Relaxed structures: BaRuO3

In BaRuO3, one Ba atom in 6 (site 2 of 2) was replaced by Ca, Rb or Y. All runs used one cell of 30 atoms, in which the atoms and the lattice relaxed.

Ca substituting for Ba (site 2 of 2) in BaRuO3 (R-3m), 1 in 6, relaxed in r2SCAN (doubtful: the result may have an error that comes from the set-up or the analysis):
30
Lattice="-5.734 0.0092 -0.0238 -2.8592 -4.9596 -0.0499 0.0549 3.4209 14.3699" pbc="T T T"
O -7.137 -2.784 0.003
O -4.294 -2.748 0.024
Ba -5.708 -0.188 -0.01
Ru -2.846 -1.857 1.03
O -4.122 -0.954 2.238
O -1.505 -1.027 2.205
O -2.884 -3.29 2.443
Ba -5.721 -3.32 2.509
Ru -2.816 -1.651 3.569
O -2.57 0.015 4.651
O -7.3 -2.43 4.901
O -4.158 -2.389 4.863
Ca -5.921 0.458 5.043
Ru -2.875 -1.4 6.029
O -4.414 -0.37 6.814
O -1.453 -0.446 7.048
Ba -5.763 -3.025 7.109
O -2.988 -2.915 7.298
Ru -5.742 0.269 8.19
O -5.667 -1.368 9.313
O -4.352 0.924 9.458
O -1.311 0.903 9.587
Ba -2.81 -1.526 9.671
Ru -5.66 0.07 10.717
O -6.984 -0.799 11.933
O -4.295 -0.773 11.923
Ba -2.793 1.649 11.867
O -5.652 1.537 12.082
Ru -5.646 -0.089 13.238
O -2.768 3.102 14.181

Ca substituting for Ba (site 2 of 2) in BaRuO3 (R-3m), 1 in 6, relaxed in PBEsol (doubtful: the result may have an error that comes from the set-up or the analysis):
30
Lattice="-5.6716 0.0096 -0.023 -2.8274 -4.9162 -0.073 0.0522 3.4593 14.3409" pbc="T T T"
O -7.058 -2.882 0.039
O -4.255 -2.853 0.053
Ru -2.82 -1.924 1.027
O -4.092 -0.977 2.187
O -1.49 -1.035 2.16
Ba -5.667 -3.29 2.462
O -2.855 -3.302 2.515
Ru -2.791 -1.612 3.544
O -2.57 0.078 4.586
O -7.213 -2.32 4.901
O -4.118 -2.286 4.881
Ca -5.846 0.526 4.976
Ru -2.836 -1.278 6.02
O -4.357 -0.231 6.778
O -1.411 -0.284 6.97
Ba -5.69 -2.888 7.078
O -2.926 -2.728 7.336
Ru -5.669 0.382 8.157
O -5.611 -1.275 9.246
O -4.293 0.996 9.457
O -1.299 0.978 9.566
Ba -2.778 -1.443 9.659
Ru -5.602 0.117 10.684
Ba -2.77 1.653 11.817
O -6.926 -0.77 11.881
O -4.249 -0.753 11.873
O -5.598 1.541 12.089
Ru -5.592 -0.105 13.206
O -2.746 3.006 14.084
Ba -5.6 3.191 14.298

Rb substituting for Ba (site 2 of 2) in BaRuO3 (R-3m), 1 in 6, relaxed in r2SCAN:
30
Lattice="-5.7679 0 0 -2.8839 -4.9951 0 0 3.3301 14.3191" pbc="T T T"
Ba -5.768 0 0.032
Ru -2.884 -1.665 1.047
O -2.884 -3.192 2.292
O -4.206 -0.902 2.292
O -1.562 -0.902 2.292
Ba -5.768 -3.33 2.606
Ru -2.884 -1.665 3.587
Rb -5.768 0 4.662
O -7.332 -2.427 4.85
O -4.204 -2.427 4.85
O -2.884 -0.141 4.85
Ru -2.884 -1.665 6.104
Ba -5.768 -3.33 7.067
O -2.884 -3.299 7.208
O -4.299 -0.848 7.208
O -1.469 -0.848 7.208
Ru -5.768 0 8.207
O -5.768 -1.549 9.478
O -4.427 0.774 9.478
O -1.341 0.774 9.478
Ba -2.884 -1.665 9.609
Ru -5.768 0 10.735
Ba -2.884 1.665 11.825
O -7.111 -0.775 11.997
O -4.425 -0.775 11.997
O -5.768 1.551 11.997
Ru -5.768 0 13.256
O -5.768 -1.667 14.299
O -4.324 0.834 14.299
O -1.444 0.834 14.299

Rb substituting for Ba (site 2 of 2) in BaRuO3 (R-3m), 1 in 6, relaxed in PBEsol:
30
Lattice="-5.7098 0 0 -2.8549 -4.9448 0 0 3.2966 14.2889" pbc="T T T"
Ba -5.71 0 0.038
Ru -2.855 -1.648 1.044
O -2.855 -3.172 2.285
O -4.175 -0.886 2.285
O -1.535 -0.886 2.285
Ba -5.71 -3.297 2.606
Ru -2.855 -1.648 3.574
Rb -5.71 0 4.656
O -7.251 -2.407 4.839
O -4.169 -2.407 4.839
O -2.855 -0.131 4.839
Ru -2.855 -1.648 6.093
Ba -5.71 -3.297 7.037
O -2.855 -3.264 7.196
O -4.254 -0.84 7.196
O -1.455 -0.84 7.196
Ru -5.71 0 8.191
O -5.71 -1.542 9.459
O -4.375 0.771 9.459
O -1.335 0.771 9.459
Ba -2.855 -1.648 9.572
Ru -5.71 0 10.714
Ba -2.855 1.648 11.808
O -7.047 -0.772 11.975
O -4.373 -0.772 11.975
O -5.71 1.544 11.975
Ru -5.71 0 13.23
O -5.71 -1.653 14.267
O -4.279 0.826 14.267
O -1.431 0.826 14.267

Rb substituting for Ba (site 2 of 2) in BaRuO3 (R-3m), 1 in 6, relaxed in HSE06:
30
Lattice="-5.7573 0 0 -2.8786 -4.986 0 0 3.324 14.2792" pbc="T T T"
Ru -2.879 -1.662 1.011
O -2.879 -3.126 2.289
O -4.147 -0.93 2.289
O -1.611 -0.93 2.289
Ba -5.757 -3.324 2.563
Ru -2.879 -1.662 3.641
Rb -5.757 0 4.639
O -7.3 -2.434 4.847
O -4.215 -2.434 4.847
O -2.879 -0.119 4.847
Ru -2.879 -1.662 6.053
Ba -5.757 -3.324 6.987
O -2.879 -3.284 7.193
O -4.284 -0.851 7.193
O -1.474 -0.851 7.193
Ru -5.757 0 8.147
O -5.757 -1.479 9.454
O -4.476 0.74 9.454
O -1.281 0.74 9.454
Ba -2.879 -1.662 9.573
Ru -5.757 0 10.775
Ba -2.879 1.662 11.823
O -7.121 -0.787 11.981
O -4.393 -0.787 11.981
O -5.757 1.575 11.981
Ru -5.757 0 13.182
O -5.757 -1.654 14.27
Ba -2.879 -1.662 14.253
O -7.19 0.827 14.27
O -4.325 0.827 14.27

Y substituting for Ba (site 2 of 2) in BaRuO3 (R-3m), 1 in 6, relaxed in r2SCAN (doubtful: the result may have an error that comes from the set-up or the analysis):
30
Lattice="-5.7292 -0.0036 0.1197 -2.8677 -4.9786 0.0929 -0.3042 3.2201 14.3279" pbc="T T T"
O -5.335 -4.755 0.239
O -6.794 -2.314 0.281
Ru -2.6 -1.512 1.144
O -2.832 -3.08 2.314
O -4.053 -0.794 2.253
Ba -5.711 -3.325 2.628
O -1.344 -0.864 2.734
Ru -2.938 -1.628 3.661
O -4.624 -2.148 4.661
O -2.874 -0.167 5.063
O -7.39 -2.448 5.159
Y -6.222 -0.511 5.184
Ru -3.261 -1.865 6.11
O -0.567 1.188 6.71
O -4.935 -1.126 7.021
Ba -3.285 1.392 7.297
O -1.97 -1.262 7.466
Ru -6.177 -0.231 8.341
O -4.756 0.652 9.424
O -1.655 0.672 9.539
O -6.016 -1.666 9.729
Ba -3.155 -1.753 9.842
Ru -5.959 -0.042 10.879
Ba -3.007 1.665 11.916
O -4.522 -0.761 12.067
O -5.896 1.574 12.073
O -7.204 -0.77 12.274
Ru -5.776 0.06 13.394
O -4.2 0.998 14.192
Ba -8.652 -1.611 14.498

Y substituting for Ba (site 2 of 2) in BaRuO3 (R-3m), 1 in 6, relaxed in PBEsol (doubtful: the result may have an error that comes from the set-up or the analysis):
30
Lattice="-5.6741 -0.0082 0.1228 -2.8442 -4.9256 0.0968 -0.3072 3.1773 14.2883" pbc="T T T"
O -5.246 -4.673 0.269
O -6.68 -2.262 0.302
Ru -2.548 -1.479 1.144
O -4.019 -0.786 2.238
O -2.792 -3.052 2.293
Ba -5.659 -3.293 2.613
O -1.321 -0.844 2.75
Ru -2.92 -1.618 3.653
O -4.601 -2.151 4.637
O -2.88 -0.18 5.068
O -7.342 -2.444 5.167
Y -6.188 -0.516 5.152
Ru -3.265 -1.866 6.11
O -0.598 1.151 6.69
O -4.937 -1.15 6.99
Ba -3.281 1.357 7.285
O -2.008 -1.283 7.488
Ru -6.145 -0.252 8.313
O -4.719 0.627 9.387
O -1.658 0.657 9.518
O -5.977 -1.67 9.709
Ba -3.132 -1.741 9.836
Ru -5.904 -0.05 10.851
Ba -2.966 1.646 11.872
O -4.465 -0.762 12.035
O -5.827 1.562 12.038
O -7.13 -0.765 12.262
Ru -5.699 0.066 13.366
O -4.114 1.007 14.119
Ba -8.548 -1.588 14.449
